Relaxed structures: ScAu2

The outermost plane of Au on both faces of a (001) film of ScAu2 was replaced by Li, Cu or Ag. The film has 9 atoms in its cell. They relaxed, at the in-plane lattice that an earlier step gave it.

A (001) film of ScAu2, about 13 Å thick, relaxed in PBE (Quantum ESPRESSO):
9
Lattice="3.5717 0 0 0 3.5717 0 0 0 24.686" pbc="T T F"
Au 0 0 6.495
Sc 1.786 1.786 7.933
Au 0 0 9.396
Au 1.786 1.786 10.892
Sc 0 0 12.343
Au 1.786 1.786 13.794
Au 0 0 15.29
Sc 1.786 1.786 16.753
Au 0 0 18.191

A (001) film of ScAu2, about 13 Å thick, with Li for the outermost Au, relaxed in PBE (Quantum ESPRESSO):
9
Lattice="3.5717 0 0 0 3.5717 0 0 0 24.7478" pbc="T T F"
Li 0 0 6.021
Sc 1.786 1.786 8.097
Au 0 0 9.278
Au 1.786 1.786 10.942
Sc 0 0 12.374
Au 1.786 1.786 13.806
Au 0 0 15.47
Sc 1.786 1.786 16.651
Li 0 0 18.727

A (001) film of ScAu2, about 13 Å thick, with Cu for the outermost Au, relaxed in PBE (Quantum ESPRESSO):
9
Lattice="3.5717 0 0 0 3.5717 0 0 0 24.7478" pbc="T T F"
Cu 0 0 6.69
Sc 1.786 1.786 8.014
Au 0 0 9.379
Au 1.786 1.786 10.928
Sc 0 0 12.374
Au 1.786 1.786 13.819
Au 0 0 15.368
Sc 1.786 1.786 16.734
Cu 0 0 18.057

A (001) film of ScAu2, about 13 Å thick, with Ag for the outermost Au, relaxed in PBE (Quantum ESPRESSO):
9
Lattice="3.5717 0 0 0 3.5717 0 0 0 24.7478" pbc="T T F"
Ag 0 0 6.38
Sc 1.786 1.786 8.036
Au 0 0 9.359
Au 1.786 1.786 10.932
Sc 0 0 12.374
Au 1.786 1.786 13.816
Au 0 0 15.389
Sc 1.786 1.786 16.712
Ag 0 0 18.367
